Computed properties of ZnGa2STe2Se (P1)

This crystal was built from ZnGa2SSe3 (P1) by replacing 66.7% of the Se by Te in an ordered pattern.

Structure relaxed by r2SCAN in our DFT code. Also run on that structure: the hybrid HSE06 (our DFT code). Relaxed separately: PBEsol (our DFT code).

Computing times, on virtual CPUs of a shared AMD EPYC server
Method | k-points | One run
r2SCAN (our DFT code) | 5×5×5 | 1.9 min on 1 CPU
PBEsol (our DFT code) | 5×5×5 | 96 s on 1 CPU
MS-B86bl (VASP) | 5×5×5 | not given
HSE06 (our DFT code) | 3×3×3 | 70 s on 1 CPU
One run is the wall time to compute the 7-atom cell from scratch, at fixed geometry with those k-points, plus any analysis of its bands, orbitals and charges, which differs between methods.

Spin-orbit coupling is left out of the properties listed below, though the crystal holds Te. The formation energy's elemental references include the S8 molecule.

The crystal is triclinic (P1). Its primitive cell in extended XYZ format, in Å:
7
Lattice="5.7623 -0.0982 -0.0007 -0.159 5.8299 0.0016 -2.7568 -2.8935 5.5793" pbc="T T T"
S 1.498 1.362 4.193
Zn 2.846 2.834 5.496
Ga 0.118 0.041 5.527
Ga 2.901 0.013 2.942
Se -1.317 -1.367 4.12
Te 1.255 4.258 1.515
Te 4.444 1.538 1.511

Zn has 1 S at 2.38, 1 Se at 2.51 and 2 Te at 2.64 to 2.65 Å; Ga has 1 S at 2.31 to 2.33, 1 Se at 2.44 to 2.45 and 2 Te at 2.60 to 2.62 Å.

At 0 K, r2SCAN finds no imaginary vibration at the zone centre. Its r2SCAN energy of mixing from ZnGa2SSe3 and ZnGa2STe3 in the P1 structure is +14 meV/atom.

Property | r2SCAN | HSE06 | PBEsol
Band gap (eV) | 1.31 | 1.76 | 0.84
Formation energy (eV/atom) | −0.622 | n/a | −0.481
Volume per atom (Å³) | 26.77 | n/a | 25.93
Mean static permittivity | 10.7 | n/a | n/a
Bulk modulus (GPa) | n/a | n/a | 40
Harmonic-mean electron mass (m_e) | 0.233 | n/a | 0.207

In r2SCAN the gap is indirect; the valence edge is mainly Te p.